Na8VBi4 (Fd-3m)

The starting structure is that of Na8TiAs4 (Fd-3m), with Ti replaced by V, and As replaced by Bi.

Method
VASP relaxed the atoms and the lattice in PBE, with PBE PAW potentials (Na_pv, V_pv, Bi), a 520 eV cutoff, Gaussian smearing of 0.1 eV and 3×3×3 k-points along the computed cell's own vectors. The spins are collinear and spin–orbit coupling is left out, so no moment has an orbital part. An atom's moment is the part within a sphere round it, so the atoms' moments needn't add up to the cell's. In a test, such moments on V to Ni lay typically 0.2 to 0.4 μB from measured ordered moments. In a test, a search of spin orders like the one below ended with antiparallel spins for three in four known antiferromagnets, and with parallel ones for seven in eight ferromagnets.

Computing times, on virtual CPUs of a shared Intel Xeon server
Method | k-points | Work | Runs | Total CPU time
PBE (VASP) | 3×3×3 | 1 cell of 26 atoms, relaxed | 3 | 75 min
A total includes any relaxation, mostly from another method's geometry, and further runs for band edges, spin states, other properties or references, whose cells and meshes can differ.

The PBE formation energy is against the pure elements, each relaxed by the same method, and has no fitted corrections. In a test on known compounds, such values lay typically 0.05 eV per atom from measured enthalpies, and over 0.18 in one case of ten. It doesn't show whether the crystal is stable against other compounds.

Structure
The crystal is cubic, Fd-3m (No. 227, origin choice 1), with a = 14.942 Å. These and the sites are of the conventional cell, and the computed one has 26 atoms.

Element | Site | Position | Spin moment in PBE (μB)
Na | 16d | 0.1250, 0.1250, 0.6250 | 0.00
Na | 48f | 0, 0, 0.2221 | 0.00
V | 8b | 0, 0, 1/2 | 1.55
Bi | 32e | 0.1061, 0.1061, 0.3939 | −0.13

Results
Net spin moment of the 26-atom cell: PBE gives 2.00 μB
Formation energy: PBE gives −0.266 eV/atom
Volume: PBE gives 32.08 Å³ per atom

In PBE the state given has parallel spins, and no gap or one of under 0.1 eV. Its spins started with sizes of 2.5 μB on V. The crystal was first relaxed from a start with parallel spins, and one other pattern of signs was then tried at that geometry. The first state is the one given. The other had antiparallel spins that cancel, and lay 108 meV per atom of V above it. An order that wasn't tried may lie lower. The relaxation kept the symmetry of the atoms and their starting spins. Any distortions of under 0.02 Å were then averaged out.